Relaxed structures: Si2GeSn

Biaxial strain was applied to Si2GeSn in the (10-10) plane. Positive strain is tensile. The atoms and the rest of the lattice relaxed, so that the only stress is the imposed one.

Si2GeSn (P3m1), relaxed in PBEsol:
{"group": "P3m1", "cell": {"a": 4.044, "c": 6.745}, "sites": [["Ge", "1a", 0, 0, 0.9148], ["Si", "1a", 0, 0, 0.5588], ["Si", "1c", "2/3", "1/3", 0.4558], ["Sn", "1c", "2/3", "1/3", 0.0706]]}

Si2GeSn (P3m1), -1% biaxial strain in the (10-10) plane, relaxed in PBEsol:
{"group": "Cm", "cell": {"a": 7.055, "b": 4.004, "c": 6.677, "beta": 90.06}, "sites": [["Ge", "2a", 0.1652, 0.5, 0.0849], ["Si", "2a", 0.1661, 0.5, 0.4423], ["Si", "2a", 0.3345, 0, 0.5433], ["Sn", "2a", 0.3343, 0, 0.9296]]}

Si2GeSn (P3m1), -2% biaxial strain in the (10-10) plane, relaxed in PBEsol:
{"group": "Cm", "cell": {"a": 7.1, "b": 3.964, "c": 6.61, "beta": 90.1}, "sites": [["Ge", "2a", 0.1636, 0.5, 0.0847], ["Si", "2a", 0.1657, 0.5, 0.4435], ["Si", "2a", 0.3356, 0, 0.5422], ["Sn", "2a", 0.3351, 0, 0.9296]]}

Si2GeSn (P3m1), -3% biaxial strain in the (10-10) plane, relaxed in PBEsol:
{"group": "Cm", "cell": {"a": 7.15, "b": 3.923, "c": 6.542, "beta": 90.14}, "sites": [["Ge", "2a", 0.1616, 0.5, 0.0846], ["Si", "2a", 0.1655, 0.5, 0.445], ["Si", "2a", 0.3371, 0, 0.5408], ["Sn", "2a", 0.3358, 0, 0.9296]]}

Si2GeSn (P3m1), -3% biaxial strain in the (10-10) plane, other dimensions held, relaxed in PBEsol:
{"group": "Cm", "cell": {"a": 7.005, "b": 3.923, "c": 6.542, "beta": 90.0}, "sites": [["Ge", "2a", 0.1634, 0.5, 0.0858], ["Si", "2a", 0.1659, 0.5, 0.4445], ["Si", "2a", 0.3358, 0, 0.5413], ["Sn", "2a", 0.3349, 0, 0.9284]]}
